Relaxed structures: AlSiP

Superlattices of AlSiP and AlSiSb were built with (11-20) interfaces. Each has n planes of P and then n of Sb, and n was varied. Indices refer to the conventional cell of the ordered crystal (P3m1). Each stands free: its atoms and lattice relaxed, so the two kinds of layer share one in-plane lattice. The two pure crystals are given unstrained, in the same structure.

AlSiP (P3m1), relaxed in HSE06 (VASP):
{"group": "P3m1", "cell": {"a": 3.856, "c": 9.517}, "sites": [["Al", "1a", 0, 0, 0], ["Al", "1b", "1/3", "2/3", 0.3334], ["P", "1b", "1/3", "2/3", 0.0866], ["P", "1c", "2/3", "1/3", 0.4186], ["Si", "1a", 0, 0, 0.7401], ["Si", "1c", "2/3", "1/3", 0.6585]]}

AlSiP (P3m1), relaxed in PBEsol (GPAW):
{"group": "P3m1", "cell": {"a": 3.861, "c": 9.529}, "sites": [["Al", "1a", 0, 0, 0.9999], ["Al", "1b", "1/3", "2/3", 0.3333], ["P", "1b", "1/3", "2/3", 0.0864], ["P", "1c", "2/3", "1/3", 0.4185], ["Si", "1a", 0, 0, 0.7404], ["Si", "1c", "2/3", "1/3", 0.6588]]}

Al2Si2SbP (Pm), 1 + 1 superlattice, relaxed in HSE06 (VASP):
{"group": "Pm", "cell": {"a": 6.952, "b": 4.008, "c": 9.926, "beta": 90.04}, "sites": [["Al", "1a", 0.3091, 0, 0.35], ["Al", "1a", 0.9831, 0, 0.9877], ["Al", "1b", 0.5209, 0.5, 0.992], ["Al", "1b", 0.8571, 0.5, 0.3164], ["P", "1b", 0.1616, 0.5, 0.4302], ["P", "1b", 0.841, 0.5, 0.076], ["Sb", "1a", 0.3284, 0, 0.0881], ["Sb", "1a", 0.6693, 0, 0.4154], ["Si", "1a", 0.6685, 0, 0.6721], ["Si", "1a", 0.9986, 0, 0.7405], ["Si", "1b", 0.1625, 0.5, 0.6644], ["Si", "1b", 0.4999, 0.5, 0.7417]]}

Al2Si2SbP (Pm), 1 + 1 superlattice, relaxed in PBEsol (GPAW):
{"group": "Pm", "cell": {"a": 6.944, "b": 4.009, "c": 9.924, "beta": 90.01}, "sites": [["Al", "1a", 0.309, 0, 0.65], ["Al", "1a", 0.9829, 0, 0.0126], ["Al", "1b", 0.5206, 0.5, 0.008], ["Al", "1b", 0.8578, 0.5, 0.6838], ["P", "1b", 0.1619, 0.5, 0.5694], ["P", "1b", 0.8412, 0.5, 0.9243], ["Sb", "1a", 0.3279, 0, 0.9117], ["Sb", "1a", 0.6696, 0, 0.5851], ["Si", "1a", 0.6683, 0, 0.328], ["Si", "1a", 0.9986, 0, 0.2595], ["Si", "1b", 0.1625, 0.5, 0.3348], ["Si", "1b", 0.4997, 0.5, 0.2583]]}

Al2Si2SbP (Pm), 1 + 1 superlattice, relaxed in r2SCAN (VASP):
{"group": "Pm", "cell": {"a": 6.964, "b": 4.016, "c": 9.937, "beta": 90.04}, "sites": [["Al", "1a", 0.3087, 0, 0.3501], ["Al", "1a", 0.983, 0, 0.9878], ["Al", "1b", 0.5213, 0.5, 0.992], ["Al", "1b", 0.8573, 0.5, 0.316], ["P", "1b", 0.1615, 0.5, 0.4299], ["P", "1b", 0.841, 0.5, 0.0757], ["Sb", "1a", 0.3285, 0, 0.0881], ["Sb", "1a", 0.6692, 0, 0.4149], ["Si", "1a", 0.6686, 0, 0.6724], ["Si", "1a", 0.9986, 0, 0.7408], ["Si", "1b", 0.1623, 0.5, 0.6646], ["Si", "1b", 0.5, 0.5, 0.742]]}

Al2Si2SbP (Pc), 2 + 2 superlattice, relaxed in PBEsol (GPAW):
{"group": "Pc", "cell": {"a": 9.903, "b": 8.038, "c": 6.926, "beta": 90.15}, "sites": [["Al", "2a", 0.0089, 0.3971, 0.0203], ["Al", "2a", 0.0108, 0.1531, 0.4859], ["Al", "2a", 0.6643, 0.1458, 0.8117], ["Al", "2a", 0.6705, 0.3916, 0.3491], ["P", "2a", 0.5778, 0.3863, 0.6655], ["P", "2a", 0.9117, 0.3872, 0.3352], ["Sb", "2a", 0.5767, 0.1312, 0.1637], ["Sb", "2a", 0.9257, 0.1301, 0.8398], ["Si", "2a", 0.2579, 0.1326, 0.4985], ["Si", "2a", 0.2595, 0.3808, 0.9998], ["Si", "2a", 0.3191, 0.1251, 0.1635], ["Si", "2a", 0.3428, 0.3775, 0.6671]]}

Al2Si2SbP (Pc), 2 + 2 superlattice, relaxed in r2SCAN (VASP):
{"group": "Pc", "cell": {"a": 9.916, "b": 8.056, "c": 6.942, "beta": 90.12}, "sites": [["Al", "2a", 0.0086, 0.3969, 0.0198], ["Al", "2a", 0.0106, 0.1525, 0.4854], ["Al", "2a", 0.6632, 0.1463, 0.812], ["Al", "2a", 0.6713, 0.3922, 0.3492], ["P", "2a", 0.5784, 0.3864, 0.6653], ["P", "2a", 0.9127, 0.3869, 0.3356], ["Sb", "2a", 0.5771, 0.1314, 0.1645], ["Sb", "2a", 0.9248, 0.1304, 0.8386], ["Si", "2a", 0.2576, 0.1326, 0.4985], ["Si", "2a", 0.2593, 0.3808, 0.0002], ["Si", "2a", 0.3191, 0.1253, 0.1638], ["Si", "2a", 0.343, 0.3777, 0.6672]]}

AlSiSb (P3m1), relaxed in PBEsol (GPAW):
{"group": "P3m1", "cell": {"a": 4.168, "c": 10.367}, "sites": [["Al", "1a", 0, 0, 0.98], ["Al", "1b", "1/3", "2/3", 0.3317], ["Sb", "1b", "1/3", "2/3", 0.0776], ["Sb", "1c", "2/3", "1/3", 0.4277], ["Si", "1a", 0, 0, 0.7425], ["Si", "1c", "2/3", "1/3", 0.6777]]}
